Relaxed structures: PbSn5Te6

In PbSn5Te6, every Te atom was replaced by S or Se. Each began in the structure of PbSn5Te6, and the atoms and the lattice relaxed within its symmetry.

PbSn5Te6 (C2/m), relaxed in PBE0:
{"group": "C2/m", "cell": {"a": 7.822, "b": 13.541, "c": 7.823, "beta": 109.43}, "sites": [["Pb", "2a", 0, 0, 0], ["Sn", "2d", 0, 0.5, 0.5], ["Sn", "4g", 0, 0.3334, 0], ["Sn", "4h", 0, 0.1657, 0.5], ["Te", "4i", 0.2454, 0.5, 0.251], ["Te", "8j", 0.2465, 0.331, 0.7467]]}

PbSn5Te6 (C2/m), relaxed in HSE06:
{"group": "C2/m", "cell": {"a": 7.82, "b": 13.538, "c": 7.822, "beta": 109.43}, "sites": [["Pb", "2a", 0, 0, 0], ["Sn", "2d", 0, 0.5, 0.5], ["Sn", "4g", 0, 0.3333, 0], ["Sn", "4h", 0, 0.1655, 0.5], ["Te", "4i", 0.2454, 0.5, 0.251], ["Te", "8j", 0.2465, 0.331, 0.7466]]}

PbSn5S6 (C2/m), unstable to distortion according to a learned potential, relaxed in PBE0:
{"group": "C2/m", "cell": {"a": 7.138, "b": 12.341, "c": 7.13, "beta": 109.45}, "sites": [["Pb", "2a", 0, 0, 0], ["S", "4i", 0.2412, 0.5, 0.2466], ["S", "8j", 0.2446, 0.3308, 0.7446], ["Sn", "2d", 0, 0.5, 0.5], ["Sn", "4g", 0, 0.3354, 0], ["Sn", "4h", 0, 0.1683, 0.5]]}

PbSn5S6 (C2/m), unstable to distortion according to a learned potential, relaxed in HSE06:
{"group": "C2/m", "cell": {"a": 7.138, "b": 12.343, "c": 7.132, "beta": 109.46}, "sites": [["Pb", "2a", 0, 0, 0], ["S", "4i", 0.2417, 0.5, 0.2473], ["S", "8j", 0.2448, 0.3307, 0.7448], ["Sn", "2d", 0, 0.5, 0.5], ["Sn", "4g", 0, 0.3351, 0], ["Sn", "4h", 0, 0.168, 0.5]]}

PbSn5Se6 (C2/m), relaxed in PBE0:
{"group": "C2/m", "cell": {"a": 7.384, "b": 12.786, "c": 7.387, "beta": 109.49}, "sites": [["Pb", "2a", 0, 0, 0], ["Se", "4i", 0.2445, 0.5, 0.2503], ["Se", "8j", 0.2462, 0.3309, 0.7465], ["Sn", "2d", 0, 0.5, 0.5], ["Sn", "4g", 0, 0.3337, 0], ["Sn", "4h", 0, 0.166, 0.5]]}

PbSn5Se6 (C2/m), relaxed in HSE06:
{"group": "C2/m", "cell": {"a": 7.384, "b": 12.786, "c": 7.388, "beta": 109.49}, "sites": [["Pb", "2a", 0, 0, 0], ["Se", "4i", 0.2446, 0.5, 0.2505], ["Se", "8j", 0.2462, 0.3308, 0.7465], ["Sn", "2d", 0, 0.5, 0.5], ["Sn", "4g", 0, 0.3336, 0], ["Sn", "4h", 0, 0.166, 0.5]]}
